Relaxed structures: Li2CdZnP2

A uniaxial stress strained Li2CdZnP2 along [1-100]. Positive strain is tensile. Indices refer to the conventional cell of the ordered crystal (R3m). On the cubic axes of the simpler crystal in which Zn and Cd aren't told apart, [1-100] is of the type <211>. The atoms and the rest of the lattice relaxed, so that the only stress is the imposed one.

Li2CdZnP2 (R3m), -1.5% uniaxial strain along [1-100], relaxed in PBE (VASP):
{"group": "Cm", "cell": {"a": 7.169, "b": 4.216, "c": 7.3, "beta": 109.02}, "sites": [["Cd", "2a", 0.1227, 0.5, 0.873], ["Li", "2a", 0.3741, 0.5, 0.6194], ["Li", "2a", 0.3767, 0, 0.1279], ["P", "2a", 0.0055, 0, 0.0165], ["P", "2a", 0.4962, 0, 0.4892], ["Zn", "2a", 0.1247, 0, 0.3739]]}

Li2CdZnP2 (R3m), -3% uniaxial strain along [1-100], relaxed in PBE (VASP):
{"group": "Cm", "cell": {"a": 7.06, "b": 4.231, "c": 7.304, "beta": 108.6}, "sites": [["Cd", "2a", 0.1206, 0.5, 0.8719], ["Li", "2a", 0.3754, 0.5, 0.6198], ["Li", "2a", 0.378, 0, 0.1288], ["P", "2a", 0.0056, 0, 0.0168], ["P", "2a", 0.4962, 0, 0.4892], ["Zn", "2a", 0.1243, 0, 0.3734]]}

Li2CdZnP2 (R3m), -4.5% uniaxial strain along [1-100], relaxed in PBE (VASP):
{"group": "Cm", "cell": {"a": 6.95, "b": 4.247, "c": 7.309, "beta": 108.17}, "sites": [["Cd", "2a", 0.1182, 0.5, 0.8707], ["Li", "2a", 0.3768, 0.5, 0.6204], ["Li", "2a", 0.3796, 0, 0.1299], ["P", "2a", 0.0058, 0, 0.0172], ["P", "2a", 0.4961, 0, 0.4892], ["Zn", "2a", 0.1234, 0, 0.3727]]}

Li2CdZnP2 (R3m), -4.5% uniaxial strain along [1-100], other dimensions held, relaxed in PBE (VASP):
{"group": "Cm", "cell": {"a": 6.95, "b": 4.202, "c": 7.262, "beta": 108.61}, "sites": [["Cd", "2a", 0.1187, 0.5, 0.8705], ["Li", "2a", 0.3766, 0.5, 0.6209], ["Li", "2a", 0.3791, 0, 0.1291], ["P", "2a", 0.0059, 0, 0.0172], ["P", "2a", 0.4963, 0, 0.4888], ["Zn", "2a", 0.1235, 0, 0.3734]]}
